Relaxed structures: Pb6SSe3Te2

In Pb6SSe3Te2, one Pb atom in 24 (site 1 of 6) was replaced by Ga, Au or Bi. All runs used one cell of 48 atoms, in which the atoms and the lattice relaxed.

Ga substituting for Pb (site 1 of 6) in Pb6SSe3Te2 (Pmm2), 1 in 24, relaxed in r2SCAN:
{"group": "Fmm2", "cell": {"a": 12.492, "b": 17.625, "c": 26.737}, "sites": [["Ga", "4a", 0, 0, 0.9831], ["Pb", "4a", 0, 0, 0.1601], ["Pb", "4a", 0, 0, 0.3382], ["Pb", "4a", 0, 0, 0.4989], ["Pb", "4a", 0, 0, 0.6607], ["Pb", "4a", 0, 0, 0.8362], ["Pb", "8c", 0, 0.2472, 0], ["Pb", "8c", 0, 0.2492, 0.1604], ["Pb", "8c", 0, 0.2496, 0.8372], ["Pb", "16e", 0.2476, 0.1253, 0.0889], ["Pb", "16e", 0.2488, 0.1249, 0.4089], ["Pb", "16e", 0.2498, 0.1252, 0.7426], ["S", "8b", 0.25, 0.25, 0.1698], ["S", "8d", 0.2497, 0, 0.1698], ["Se", "8b", 0.25, 0.25, 0.3323], ["Se", "8c", 0, 0.1192, 0.9232], ["Se", "8c", 0, 0.1245, 0.5844], ["Se", "8c", 0, 0.1251, 0.4212], ["Se", "8c", 0, 0.1266, 0.0862], ["Se", "8d", 0.2494, 0, 0.333], ["Te", "8b", 0.25, 0.25, 0.0039], ["Te", "8c", 0, 0.1249, 0.7532], ["Te", "8c", 0, 0.1259, 0.2533], ["Te", "8d", 0.2321, 0, 0.0026]]}

Ga substituting for Pb (site 1 of 6) in Pb6SSe3Te2 (Pmm2), 1 in 24, relaxed in PBEsol:
{"group": "Fmm2", "cell": {"a": 12.345, "b": 17.406, "c": 26.126}, "sites": [["Ga", "4a", 0, 0, 0.9994], ["Pb", "4a", 0, 0, 0.1621], ["Pb", "4a", 0, 0, 0.3385], ["Pb", "4a", 0, 0, 0.5004], ["Pb", "4a", 0, 0, 0.6621], ["Pb", "4a", 0, 0, 0.8383], ["Pb", "8c", 0, 0.2474, 0.8411], ["Pb", "8c", 0, 0.2476, 0.1597], ["Pb", "8c", 0, 0.2477, 0.0003], ["Pb", "16e", 0.2489, 0.1246, 0.0905], ["Pb", "16e", 0.2491, 0.1246, 0.9108], ["Pb", "16e", 0.25, 0.1253, 0.2452], ["S", "8b", 0.25, 0.25, 0.1682], ["S", "8d", 0.2499, 0, 0.6685], ["Se", "8b", 0.25, 0.25, 0.3302], ["Se", "8c", 0, 0.1195, 0.9221], ["Se", "8c", 0, 0.1202, 0.0801], ["Se", "8c", 0, 0.1248, 0.5822], ["Se", "8c", 0, 0.1249, 0.4196], ["Se", "8d", 0.2499, 0, 0.3299], ["Te", "8b", 0.25, 0.25, 0.0017], ["Te", "8c", 0, 0.1268, 0.7502], ["Te", "8c", 0, 0.127, 0.2515], ["Te", "8d", 0.2394, 0, 0.0014]]}

Au substituting for Pb (site 1 of 6) in Pb6SSe3Te2 (Pmm2), 1 in 24, relaxed in r2SCAN:
{"group": "Fmm2", "cell": {"a": 12.44, "b": 17.693, "c": 26.536}, "sites": [["Au", "4a", 0, 0, 0.0004], ["Pb", "4a", 0, 0, 0.1597], ["Pb", "4a", 0, 0, 0.3388], ["Pb", "4a", 0, 0, 0.5001], ["Pb", "4a", 0, 0, 0.6616], ["Pb", "4a", 0, 0, 0.8409], ["Pb", "8c", 0, 0.2471, 0.0001], ["Pb", "8c", 0, 0.2494, 0.8389], ["Pb", "8c", 0, 0.2497, 0.1615], ["Pb", "16e", 0.2478, 0.1241, 0.0905], ["Pb", "16e", 0.2479, 0.1245, 0.911], ["Pb", "16e", 0.2499, 0.1266, 0.7455], ["S", "8b", 0.25, 0.25, 0.169], ["S", "8d", 0.2496, 0, 0.6677], ["Se", "8b", 0.25, 0.25, 0.3303], ["Se", "8c", 0, 0.1226, 0.5818], ["Se", "8c", 0, 0.1226, 0.4194], ["Se", "8c", 0, 0.1319, 0.9167], ["Se", "8c", 0, 0.1323, 0.0844], ["Se", "8d", 0.2498, 0, 0.3315], ["Te", "8b", 0.25, 0.25, 0.0019], ["Te", "8c", 0, 0.1222, 0.7528], ["Te", "8c", 0, 0.1223, 0.2478], ["Te", "8d", 0.2178, 0, 0.0016]]}

Au substituting for Pb (site 1 of 6) in Pb6SSe3Te2 (Pmm2), 1 in 24, relaxed in PBEsol:
{"group": "Fmm2", "cell": {"a": 12.304, "b": 17.394, "c": 26.153}, "sites": [["Au", "4a", 0, 0, 0.0011], ["Pb", "4a", 0, 0, 0.1612], ["Pb", "4a", 0, 0, 0.3386], ["Pb", "4a", 0, 0, 0.5004], ["Pb", "4a", 0, 0, 0.6619], ["Pb", "4a", 0, 0, 0.8395], ["Pb", "8c", 0, 0.2469, 0.0003], ["Pb", "8c", 0, 0.2469, 0.8406], ["Pb", "8c", 0, 0.2473, 0.1601], ["Pb", "16e", 0.2494, 0.1244, 0.9115], ["Pb", "16e", 0.2494, 0.1243, 0.091], ["Pb", "16e", 0.25, 0.126, 0.746], ["S", "8b", 0.25, 0.25, 0.168], ["S", "8d", 0.2497, 0, 0.6681], ["Se", "8b", 0.25, 0.25, 0.33], ["Se", "8c", 0, 0.1239, 0.9199], ["Se", "8c", 0, 0.1241, 0.081], ["Se", "8c", 0, 0.1243, 0.5815], ["Se", "8c", 0, 0.1244, 0.4192], ["Se", "8d", 0.2499, 0, 0.3299], ["Te", "8b", 0.25, 0.25, 0.0015], ["Te", "8c", 0, 0.125, 0.7505], ["Te", "8c", 0, 0.1252, 0.2499], ["Te", "8d", 0.2232, 0, 0.0013]]}

Bi substituting for Pb (site 1 of 6) in Pb6SSe3Te2 (Pmm2), 1 in 24, relaxed in r2SCAN:
{"group": "Fmm2", "cell": {"a": 12.596, "b": 17.659, "c": 26.549}, "sites": [["Bi", "4a", 0, 0, 0.0003], ["Pb", "4a", 0, 0, 0.1621], ["Pb", "4a", 0, 0, 0.3384], ["Pb", "4a", 0, 0, 0.5002], ["Pb", "4a", 0, 0, 0.6618], ["Pb", "4a", 0, 0, 0.8382], ["Pb", "8c", 0, 0.2492, 0.3379], ["Pb", "8c", 0, 0.2492, 0.5003], ["Pb", "8c", 0, 0.2492, 0.6622], ["Pb", "16e", 0.2492, 0.1256, 0.4106], ["Pb", "16e", 0.2494, 0.1258, 0.5916], ["Pb", "16e", 0.25, 0.1239, 0.2459], ["S", "8b", 0.25, 0.25, 0.1676], ["S", "8d", 0.2497, 0, 0.1686], ["Se", "8b", 0.25, 0.25, 0.3309], ["Se", "8c", 0, 0.1201, 0.9209], ["Se", "8c", 0, 0.1203, 0.0802], ["Se", "8c", 0, 0.1251, 0.4189], ["Se", "8c", 0, 0.1251, 0.5821], ["Se", "8d", 0.2498, 0, 0.8302], ["Te", "8b", 0.25, 0.25, 0.0016], ["Te", "8c", 0, 0.1261, 0.2511], ["Te", "8c", 0, 0.1262, 0.7491], ["Te", "8d", 0.2469, 0, 0.0016]]}

Bi substituting for Pb (site 1 of 6) in Pb6SSe3Te2 (Pmm2), 1 in 24, relaxed in PBEsol:
{"group": "Fmm2", "cell": {"a": 12.431, "b": 17.424, "c": 26.222}, "sites": [["Bi", "4a", 0, 0, 0.0005], ["Pb", "4a", 0, 0, 0.1629], ["Pb", "4a", 0, 0, 0.3385], ["Pb", "4a", 0, 0, 0.5004], ["Pb", "4a", 0, 0, 0.662], ["Pb", "4a", 0, 0, 0.8378], ["Pb", "8c", 0, 0.2494, 0.5004], ["Pb", "8c", 0, 0.2498, 0.662], ["Pb", "8c", 0, 0.2498, 0.3387], ["Pb", "16e", 0.2492, 0.1255, 0.4107], ["Pb", "16e", 0.2493, 0.1256, 0.5919], ["Pb", "16e", 0.2499, 0.1243, 0.246], ["S", "8b", 0.25, 0.25, 0.1678], ["S", "8d", 0.2497, 0, 0.1684], ["Se", "8b", 0.25, 0.25, 0.3301], ["Se", "8c", 0, 0.1209, 0.9207], ["Se", "8c", 0, 0.1209, 0.0801], ["Se", "8c", 0, 0.125, 0.5818], ["Se", "8c", 0, 0.125, 0.419], ["Se", "8d", 0.2498, 0, 0.8297], ["Te", "8b", 0.25, 0.25, 0.0014], ["Te", "8c", 0, 0.1262, 0.2511], ["Te", "8c", 0, 0.1262, 0.7492], ["Te", "8d", 0.2475, 0, 0.0014]]}
